Relaxed structures: BaSr3S4

In BaSr3S4, one S atom in 16 (next to 2 Ba and 4 Sr) was replaced by Cl or Se. All runs used one cell of 32 atoms, in which the atoms and the lattice relaxed.

BaSr3S4 (Cmmm), relaxed in r2SCAN+SOC:
{"group": "Cmmm", "cell": {"a": 8.694, "b": 12.287, "c": 4.341}, "sites": [["Ba", "2a", 0, 0, 0], ["S", "4h", 0.2403, 0.5, 0.5], ["S", "4i", 0, 0.2547, 0], ["Sr", "2b", 0, 0.5, 0], ["Sr", "4f", 0.25, 0.25, 0.5]]}

Cl substituting for S (next to 2 Ba and 4 Sr) in BaSr3S4 (Cmmm), 1 in 16, relaxed in r2SCAN:
{"group": "Imm2", "cell": {"a": 12.283, "b": 17.328, "c": 8.68}, "sites": [["Ba", "4d", 0, 0.1274, 0.9938], ["Ba", "4d", 0, 0.375, 0.0024], ["Cl", "2a", 0, 0, 0.2639], ["S", "2a", 0, 0, 0.7378], ["S", "2b", 0, 0.5, 0.2608], ["S", "2b", 0, 0.5, 0.7398], ["S", "4d", 0, 0.2483, 0.2601], ["S", "4d", 0, 0.2509, 0.7412], ["S", "8e", 0.2436, 0.1241, 0.4975], ["S", "8e", 0.2464, 0.3757, 0.5013], ["Sr", "4c", 0.2401, 0.5, 0.7488], ["Sr", "4c", 0.2497, 0.5, 0.2493], ["Sr", "4d", 0, 0.1292, 0.5074], ["Sr", "4d", 0, 0.3749, 0.4986], ["Sr", "8e", 0.2492, 0.2496, 0.2498]]}

Cl substituting for S (next to 2 Ba and 4 Sr) in BaSr3S4 (Cmmm), 1 in 16, relaxed in PBEsol:
{"group": "Imm2", "cell": {"a": 12.121, "b": 17.105, "c": 8.565}, "sites": [["Ba", "4d", 0, 0.125, 0.9976], ["Ba", "4d", 0, 0.3728, 0.006], ["Cl", "2b", 0, 0.5, 0.7364], ["S", "2a", 0, 0, 0.2598], ["S", "2a", 0, 0, 0.7395], ["S", "2b", 0, 0.5, 0.262], ["S", "4d", 0, 0.2492, 0.2584], ["S", "4d", 0, 0.2516, 0.7403], ["S", "8e", 0.2438, 0.3759, 0.5025], ["S", "8e", 0.2465, 0.1243, 0.4987], ["Sr", "4c", 0.2405, 0, 0.2512], ["Sr", "4c", 0.2497, 0, 0.7507], ["Sr", "4d", 0, 0.1251, 0.5013], ["Sr", "4d", 0, 0.371, 0.493], ["Sr", "8e", 0.2493, 0.2503, 0.7501]]}

Cl substituting for S (next to 2 Ba and 4 Sr) in BaSr3S4 (Cmmm), 1 in 16, relaxed in r2SCAN+SOC:
{"group": "Imm2", "cell": {"a": 12.282, "b": 17.325, "c": 8.679}, "sites": [["Ba", "4d", 0, 0.1274, 0.9938], ["Ba", "4d", 0, 0.3749, 0.0024], ["Cl", "2a", 0, 0, 0.2639], ["S", "2a", 0, 0, 0.7378], ["S", "2b", 0, 0.5, 0.2607], ["S", "2b", 0, 0.5, 0.7399], ["S", "4d", 0, 0.2483, 0.2602], ["S", "4d", 0, 0.2509, 0.7411], ["S", "8e", 0.2436, 0.1241, 0.4975], ["S", "8e", 0.2464, 0.3758, 0.5013], ["Sr", "4c", 0.2401, 0.5, 0.7488], ["Sr", "4c", 0.2497, 0.5, 0.2493], ["Sr", "4d", 0, 0.1291, 0.5074], ["Sr", "4d", 0, 0.3749, 0.4986], ["Sr", "8e", 0.2492, 0.2496, 0.2498]]}

Se substituting for S (next to 2 Ba and 4 Sr) in BaSr3S4 (Cmmm), 1 in 16, relaxed in r2SCAN:
{"group": "Imm2", "cell": {"a": 12.313, "b": 17.412, "c": 8.718}, "sites": [["Ba", "4d", 0, 0.1247, 0.9989], ["Ba", "4d", 0, 0.373, 0.004], ["S", "2a", 0, 0, 0.2597], ["S", "2a", 0, 0, 0.7403], ["S", "2b", 0, 0.5, 0.2593], ["S", "4d", 0, 0.2482, 0.2599], ["S", "4d", 0, 0.2498, 0.7403], ["S", "8e", 0.2451, 0.1252, 0.5007], ["S", "8e", 0.2457, 0.3747, 0.4991], ["Se", "2b", 0, 0.5, 0.7403], ["Sr", "4c", 0.2465, 0, 0.2505], ["Sr", "4c", 0.2495, 0.5, 0.25], ["Sr", "4d", 0, 0.1247, 0.501], ["Sr", "4d", 0, 0.3727, 0.4962], ["Sr", "8e", 0.2492, 0.2506, 0.7499]]}

Se substituting for S (next to 2 Ba and 4 Sr) in BaSr3S4 (Cmmm), 1 in 16, relaxed in PBEsol:
{"group": "Imm2", "cell": {"a": 12.154, "b": 17.189, "c": 8.606}, "sites": [["Ba", "4d", 0, 0.1247, 0.9988], ["Ba", "4d", 0, 0.3729, 0.0042], ["S", "2a", 0, 0, 0.2594], ["S", "2a", 0, 0, 0.7406], ["S", "2b", 0, 0.5, 0.2591], ["S", "4d", 0, 0.2481, 0.2596], ["S", "4d", 0, 0.2499, 0.7406], ["S", "8e", 0.2453, 0.1252, 0.5007], ["S", "8e", 0.2458, 0.3747, 0.4991], ["Se", "2b", 0, 0.5, 0.7406], ["Sr", "4c", 0.2465, 0, 0.2505], ["Sr", "4c", 0.2495, 0.5, 0.25], ["Sr", "4d", 0, 0.1247, 0.5011], ["Sr", "4d", 0, 0.3727, 0.4961], ["Sr", "8e", 0.2492, 0.2506, 0.7499]]}

Se substituting for S (next to 2 Ba and 4 Sr) in BaSr3S4 (Cmmm), 1 in 16, relaxed in r2SCAN+SOC:
{"group": "Imm2", "cell": {"a": 12.311, "b": 17.41, "c": 8.717}, "sites": [["Ba", "4d", 0, 0.1247, 0.9989], ["Ba", "4d", 0, 0.373, 0.004], ["S", "2a", 0, 0, 0.2597], ["S", "2a", 0, 0, 0.7403], ["S", "2b", 0, 0.5, 0.2593], ["S", "4d", 0, 0.2482, 0.2599], ["S", "4d", 0, 0.2498, 0.7403], ["S", "8e", 0.2451, 0.1252, 0.5007], ["S", "8e", 0.2457, 0.3747, 0.4991], ["Se", "2b", 0, 0.5, 0.7403], ["Sr", "4c", 0.2465, 0, 0.2505], ["Sr", "4c", 0.2495, 0.5, 0.25], ["Sr", "4d", 0, 0.1247, 0.501], ["Sr", "4d", 0, 0.3727, 0.4962], ["Sr", "8e", 0.2492, 0.2506, 0.7499]]}
